Relaxed structures: Sr2PtH4

In Sr2PtH4, every Pt atom was replaced by Ni or Pd. Each began in the structure of Sr2PtH4, and the atoms and the lattice relaxed within its symmetry.

Sr2PtH4 (I4/mmm), relaxed in PBEsol (Quantum ESPRESSO):
{"group": "I4/mmm", "cell": {"a": 3.782, "c": 13.732}, "sites": [["H", "4d", 0, 0.5, 0.25], ["H", "4e", 0, 0, 0.1209], ["Pt", "2a", 0, 0, 0], ["Sr", "4e", 0, 0, 0.357]]}

Sr2PtH4 (I4/mmm), relaxed in rSCAN (VASP):
{"group": "I4/mmm", "cell": {"a": 3.833, "c": 13.968}, "sites": [["H", "4d", 0, 0.5, 0.25], ["H", "4e", 0, 0, 0.1182], ["Pt", "2a", 0, 0, 0], ["Sr", "4e", 0, 0, 0.3559]]}

Sr2PtH4 (I4/mmm), relaxed in SCAN+rVV10 (VASP):
{"group": "I4/mmm", "cell": {"a": 3.821, "c": 13.796}, "sites": [["H", "4d", 0, 0.5, 0.25], ["H", "4e", 0, 0, 0.1183], ["Pt", "2a", 0, 0, 0], ["Sr", "4e", 0, 0, 0.3573]]}

Sr2PtH4 (I4/mmm), relaxed in vdW-DF-cx (SIESTA):
{"group": "I4/mmm", "cell": {"a": 3.802, "c": 13.839}, "sites": [["H", "4d", 0, 0.5, 0.25], ["H", "4e", 0, 0, 0.1206], ["Pt", "2a", 0, 0, 0], ["Sr", "4e", 0, 0, 0.3572]]}

Sr2NiH4 (I4/mmm), relaxed in PBEsol (Quantum ESPRESSO):
{"group": "I4/mmm", "cell": {"a": 3.717, "c": 13.888}, "sites": [["H", "4d", 0, 0.5, 0.25], ["H", "4e", 0, 0, 0.1112], ["Ni", "2a", 0, 0, 0], ["Sr", "4e", 0, 0, 0.3568]]}

Sr2NiH4 (I4/mmm), relaxed in r2SCAN (VASP):
{"group": "I4/mmm", "cell": {"a": 3.769, "c": 14.16}, "sites": [["H", "4d", 0, 0.5, 0.25], ["H", "4e", 0, 0, 0.1084], ["Ni", "2a", 0, 0, 0], ["Sr", "4e", 0, 0, 0.3557]]}

Sr2NiH4 (I4/mmm), relaxed in rSCAN (VASP):
{"group": "I4/mmm", "cell": {"a": 3.763, "c": 14.131}, "sites": [["H", "4d", 0, 0.5, 0.25], ["H", "4e", 0, 0, 0.1086], ["Ni", "2a", 0, 0, 0], ["Sr", "4e", 0, 0, 0.3556]]}

Sr2NiH4 (I4/mmm), relaxed in SCAN+rVV10 (VASP):
{"group": "I4/mmm", "cell": {"a": 3.747, "c": 14.004}, "sites": [["H", "4d", 0, 0.5, 0.25], ["H", "4e", 0, 0, 0.1092], ["Ni", "2a", 0, 0, 0], ["Sr", "4e", 0, 0, 0.3564]]}

Sr2NiH4 (I4/mmm), relaxed in vdW-DF-cx (SIESTA):
{"group": "I4/mmm", "cell": {"a": 3.713, "c": 13.981}, "sites": [["H", "4d", 0, 0.5, 0.25], ["H", "4e", 0, 0, 0.1104], ["Ni", "2a", 0, 0, 0], ["Sr", "4e", 0, 0, 0.3572]]}

Sr2PdH4 (I4/mmm), relaxed in HSE06 (VASP):
{"group": "I4/mmm", "cell": {"a": 3.828, "c": 14.453}, "sites": [["H", "4d", 0, 0.5, 0.25], ["H", "4e", 0, 0, 0.1153], ["Pd", "2a", 0, 0, 0], ["Sr", "4e", 0, 0, 0.3517]]}

Sr2PdH4 (I4/mmm), relaxed in PBEsol (Quantum ESPRESSO):
{"group": "I4/mmm", "cell": {"a": 3.771, "c": 14.078}, "sites": [["H", "4d", 0, 0.5, 0.25], ["H", "4e", 0, 0, 0.1186], ["Pd", "2a", 0, 0, 0], ["Sr", "4e", 0, 0, 0.3538]]}

Sr2PdH4 (I4/mmm), relaxed in rSCAN (VASP):
{"group": "I4/mmm", "cell": {"a": 3.815, "c": 14.363}, "sites": [["H", "4d", 0, 0.5, 0.25], ["H", "4e", 0, 0, 0.1157], ["Pd", "2a", 0, 0, 0], ["Sr", "4e", 0, 0, 0.3526]]}

Sr2PdH4 (I4/mmm), relaxed in SCAN+rVV10 (VASP):
{"group": "I4/mmm", "cell": {"a": 3.802, "c": 14.234}, "sites": [["H", "4d", 0, 0.5, 0.25], ["H", "4e", 0, 0, 0.116], ["Pd", "2a", 0, 0, 0], ["Sr", "4e", 0, 0, 0.3536]]}

Sr2PdH4 (I4/mmm), relaxed in vdW-DF-cx (SIESTA):
{"group": "I4/mmm", "cell": {"a": 3.789, "c": 14.183}, "sites": [["H", "4d", 0, 0.5, 0.25], ["H", "4e", 0, 0, 0.1185], ["Pd", "2a", 0, 0, 0], ["Sr", "4e", 0, 0, 0.3538]]}
